Computed properties of BaNbMnAs2 (I-4m2)

The starting structure is that of BaCr2As2 (I4/mmm), with Cr replaced by equal parts of Nb and Mn in one ordered arrangement.

PBEsol: plane-wave DFT (Quantum ESPRESSO), gave the structure
PET-OMat-S: machine-learned potential, relaxed for itself

Computing times, on virtual CPUs of a shared server
Method | k-points | One run
PBEsol (Quantum ESPRESSO) | 9×9×9 | 70 s on 8 CPUs
PET-OMat-S | n/a | under 1 s on 1 CPU
One run is the wall time to compute the 5-atom cell from scratch, at fixed geometry with those k-points, plus any analysis of its bands, orbitals and charges, which differs between methods.

The density of states is a broadened average over interpolated bands, and can be 20% or more from the value at the Fermi level itself. The formation energy's elemental references include antiferromagnetic fcc Mn. The spins were started parallel, and another order may lie lower.

{"space_group": "I-4m2 (No. 119)", "abc_angstrom": [3.981, 3.981, 13.725], "angles": [90, 90, 90], "sites": [["Mn", "2c", 0, 0.5, 0.25], ["As", "4e", 0, 0, 0.3658], ["Nb", "2d", 0.5, 0, 0.25], ["Ba", "2a", 0, 0, 0]]}

Property | Method and value
Formation energy (eV/atom) | PBEsol gives −0.665, PET-OMat-S gives −0.658
Spin moment per atom (μB) | PBEsol gives 0.41
Volume per atom (Å³) | PBEsol gives 21.75, PET-OMat-S gives 22.97
Bulk modulus (GPa) | PET-OMat-S gives 56
Density of states at E_F (states/eV per atom) | PBEsol gives 0.49

It has no band gap in PBEsol, and the states at the Fermi level are mainly Mn d and Nb d.

At 0 K, PET-OMat-S finds no imaginary vibration in a supercell of 20 atoms.